Relaxed structures: SnSbSe2

In SnSbSe2, every Sb atom was replaced by P, As or Bi. Each began in the structure of SnSbSe2, and the atoms and the lattice relaxed within its symmetry.

SnSbSe2 (P21/m), unstable to distortion according to a learned potential, relaxed in PBEsol (GPAW):
{"group": "P2_1/m", "cell": {"a": 4.727, "b": 4.065, "c": 11.025, "beta": 92.57}, "sites": [["Sb", "2e", 0.336, 0.75, 0.579], ["Se", "2e", 0.0702, 0.75, 0.3601], ["Se", "2e", 0.4389, 0.75, 0.8533], ["Sn", "2e", 0.1888, 0.75, 0.0944]]}

SnAsSe2 (P21/m), held on the lattice of SnSbSe2, relaxed in PBEsol (GPAW):
{"group": "P2_1/m", "cell": {"a": 4.721, "b": 4.065, "c": 11.026, "beta": 92.52}, "sites": [["As", "2e", 0.3232, 0.75, 0.5431], ["Se", "2e", 0.0311, 0.75, 0.3623], ["Se", "2e", 0.4394, 0.75, 0.8476], ["Sn", "2e", 0.2055, 0.75, 0.0832]]}
